Computed properties of ScAuAl (P63mc)

This crystal was derived from ScAuGe (P63mc) by replacing Ge by Al.

Method
r2SCAN: meta-GGA DFT (our DFT code), gave the structure
PBEsol: plane-wave DFT (our DFT code), relaxed for itself
PET-OMat-S: machine-learned potential, relaxed for itself
revPBE: plane-wave DFT (GPAW), relaxed for itself

Computing times, on virtual CPUs of a shared Intel Xeon (Granite Rapids) server
Method | k-points | One run
r2SCAN (our DFT code) | 9×9×5 | 63 s on 1 CPU
r2SCAN (GPAW) | 9×9×5 | not given
PBEsol (our DFT code) | 9×9×5 | 41 s on 1 CPU
revPBE (GPAW) | 9×9×5 | not given
LAK (VASP) | 9×9×5 | not given
PET-OMat-S | n/a | 2 s on 1 CPU
One run is the wall time to compute the 6-atom cell from scratch, at fixed geometry with those k-points, plus any analysis of its bands, orbitals and charges, which differs between methods.

A machine-learned potential finds that this structure, once disturbed, distorts and gains at least 6 meV per atom. The density of states is a broadened average over interpolated bands, and can be 20% or more from the value at the Fermi level itself.

Structure
Hexagonal, P63mc (No. 186), with a = 4.424 Å, c = 6.500 Å
Sc 2a (0, 0, 0.003)
Al 2b (1/3, 2/3, 0.268)
Au 2b (2/3, 1/3, 0.228)

Properties
Property | Method and value
Formation energy (eV/atom) | r2SCAN gives −0.808, PBEsol gives −0.774, PET-OMat-S gives −0.749, revPBE gives −0.738
Volume per atom (Å³) | r2SCAN gives 18.37, PBEsol gives 17.93, PET-OMat-S gives 18.55, revPBE gives 19.01
Bulk modulus (GPa) | PBEsol gives 105, PET-OMat-S gives 92
Density of states at E_F (states/eV per atom) | r2SCAN gives 0.47, PBEsol gives 0.57, revPBE gives 0.58
Shear modulus (GPa) | PBEsol gives 57, PET-OMat-S gives 45
Debye temperature from elasticity (K) | PBEsol gives 331, PET-OMat-S gives 298
Highest phonon at Γ (cm⁻¹) | PBEsol gives 331, PET-OMat-S gives 309

It has no band gap in r2SCAN.

Stability
At 0 K, PBEsol finds no imaginary vibration at the zone centre, though PET-OMat-S finds it unstable, with imaginary vibration in a supercell of 48 atoms (down to 35i cm⁻¹).